Relaxed structures: HfTiAg

Biaxial strain was applied to HfTiAg in the (100) plane. Positive strain is tensile. The atoms and the rest of the lattice relaxed, so that the only stress is the imposed one.

HfTiAg (I4mm), -1% biaxial strain in the (100) plane, relaxed in PBEsol (VASP):
{"group": "Imm2", "cell": {"a": 3.04, "b": 3.099, "c": 11.466}, "sites": [["Ag", "2b", 0, 0.5, 0.008], ["Hf", "2b", 0, 0.5, 0.3289], ["Ti", "2b", 0, 0.5, 0.6631]]}

HfTiAg (I4mm), -0.5% biaxial strain in the (100) plane, relaxed in PBEsol (VASP):
{"group": "Imm2", "cell": {"a": 3.055, "b": 3.085, "c": 11.524}, "sites": [["Ag", "2a", 0, 0, 0.0079], ["Hf", "2a", 0, 0, 0.3288], ["Ti", "2a", 0, 0, 0.6633]]}

HfTiAg (I4mm), +0.5% biaxial strain in the (100) plane, relaxed in PBEsol (VASP):
{"group": "Imm2", "cell": {"a": 3.056, "b": 3.086, "c": 11.64}, "sites": [["Ag", "2b", 0, 0.5, 0.9923], ["Hf", "2b", 0, 0.5, 0.6714], ["Ti", "2b", 0, 0.5, 0.3363]]}

HfTiAg (I4mm), +1% biaxial strain in the (100) plane, relaxed in PBEsol (VASP):
{"group": "Imm2", "cell": {"a": 3.043, "b": 3.101, "c": 11.698}, "sites": [["Ag", "2a", 0, 0, 0.9924], ["Hf", "2a", 0, 0, 0.6715], ["Ti", "2a", 0, 0, 0.3361]]}

HfTiAg (I4mm), +1% biaxial strain in the (100) plane, other dimensions held, relaxed in PBEsol (VASP):
{"group": "Imm2", "cell": {"a": 3.07, "b": 3.101, "c": 11.698}, "sites": [["Ag", "2a", 0, 0, 0.9924], ["Hf", "2a", 0, 0, 0.6715], ["Ti", "2a", 0, 0, 0.3361]]}
